Tetragonal CsInSe2 from first principles

CsInSe2 was built from TlInSe2 (I4/mcm) by replacing Tl by Cs.

The geometry is from PBEsol (VASP, 450 eV cutoff) under symmetry constraints. Single-point runs followed with the hybrid HSE06 (PySCF). Values from the machine-learned potential PET-OMAD-S follow a separate relaxation.

Computing times, on virtual CPUs of a shared Intel Xeon server
Method | k-points | One run
PBEsol (VASP) | 5×5×5 | not given
rSCAN (GPAW) | 5×5×5 | 7.8 min on 2 CPUs
HSE06 (PySCF) | 3×3×3 | not given
PET-OMAD-S | n/a | under 1 s on 1 CPU
One run is the wall time to compute the 8-atom cell from scratch, at fixed geometry with those k-points, plus any analysis of its bands, orbitals and charges, which differs between methods.

The thermal expansion is from quasi-harmonic theory to first order, for the perfect crystal. Against 85 measured crystals, PBEsol's mean coefficient was typically 8% off in insulators and 12% in metals, mostly too low, and one time in ten a quarter off or more. The phonons were computed in supercells, with k-meshes of their own. The learned potential's expansion is only a rough guide: typically 10% off PBEsol's, and at times a third or more.

data_CsInSe2
_symmetry_space_group_name_H-M 'I4/mcm'
_symmetry_Int_Tables_number 140
_cell_length_a 8.545
_cell_length_b 8.545
_cell_length_c 7.096
_cell_angle_alpha 90
_cell_angle_beta 90
_cell_angle_gamma 90
loop_
_atom_site_label
_atom_site_fract_x
_atom_site_fract_y
_atom_site_fract_z
Se1 0.1603 0.3397 0
In1 0 0.5 0.25
Cs1 0 0 0.25

At 0 K, PBEsol finds no imaginary vibration at the zone centre.

Property | Method and value
Band gap (eV) | PBEsol gives 1.70, HSE06 gives 2.59
Formation energy (eV/atom) | PBEsol gives −0.899, PET-OMAD-S gives −0.903
Volume per atom (Å³) | PBEsol gives 32.38, PET-OMAD-S gives 32.18
Mean linear thermal expansion coefficient at 300 K (10⁻⁶/K) | PBEsol gives 26.9, PET-OMAD-S gives 27.4

In PBEsol the gap is direct; the valence edge is mainly Se p; the conduction edge is mainly Se p, In s and Se s.